Orthorhombic LiH2I from first principles

This crystal was derived from NaH2I (P21/m) by replacing Na by Cs, then replacing Cs by Li.

Our DFT code relaxed the cell in r2SCAN+D3(BJ), with our DFT code's soft PAW datasets, plane waves to 500 eV, Gaussian smearing of 0.02 eV. A copy was also relaxed with the hybrid HSE06+D3 (VASP) and rVV10 (our DFT code).

Computing times, on virtual CPUs of a shared AMD EPYC server
Method | k-points | One run
r2SCAN+D3(BJ) (our DFT code) | 7×6×7 | 48 s on 1 CPU
r2SCAN+D3(BJ) (GPAW) | 7×6×7 | not given
rVV10 (our DFT code) | 7×6×7 | 36 s on 1 CPU
r2SCAN (GPAW) | 7×6×7 | not given
HSE06+D3 (VASP) | 4×4×4 | not given
PBEsol0 (VASP) | 4×4×4 | not given
One run is the wall time to compute the 8-atom cell from scratch, at fixed geometry with those k-points, plus any analysis of its bands, orbitals and charges, which differs between methods. Semilocal runs correct the energies, forces and stresses of HSE06+D3 (VASP) for a coarse k-mesh, and a single run's time leaves them out.

An atom moved by 1.2 Å as the cell relaxed, so its bonds may not be those that it was built with. The cell's proportions changed by 64% as it relaxed. Spin-orbit coupling is left out of the properties listed below, though the crystal holds I. The formation energy's elemental references include the I2 molecule. HSE06+D3 (VASP): In tests on layered crystals, this functional mostly had a layer's own lattice within 1%, but put the layers 2 to 3% too far apart. The HSE06+D3 k-mesh is coarse, which can put its gap about 0.05 eV off.

The crystal is orthorhombic (Pmmn). Its primitive cell in extended XYZ format, in Å:
8
Lattice="4.014 0 -0.8388 0 4.1073 0 -2.0446 0 10.2623" pbc="T T T"
H 1.022 0.656 -0.122
H 0.948 3.452 9.546
H 0.948 2.709 9.546
H 1.022 1.398 -0.122
Li -0.26 1.027 3.768
Li 2.229 3.08 5.656
I 0.317 1.027 6.529
I 1.652 3.08 2.894

Property | r2SCAN+D3(BJ) | HSE06+D3 | rVV10
Band gap (eV) | 4.82 | 5.29 | 3.99
Formation energy (eV/atom) | −0.755 | n/a | −0.728
Volume per atom (Å³) | 20.27 | 20.24 | 20.24
Harmonic-mean electron mass (m_e) | 0.745 | n/a | 0.732

In r2SCAN+D3(BJ) the gap is indirect; the valence edge is mainly I p; the conduction edge is mainly Li s. BEEF-vdW in the program VASP disagrees on the harmonic-mean electron mass, giving 0.414 m_e.

At 0 K, r2SCAN+D3(BJ) finds it unstable, with imaginary vibration at the zone centre (down to 175i cm⁻¹).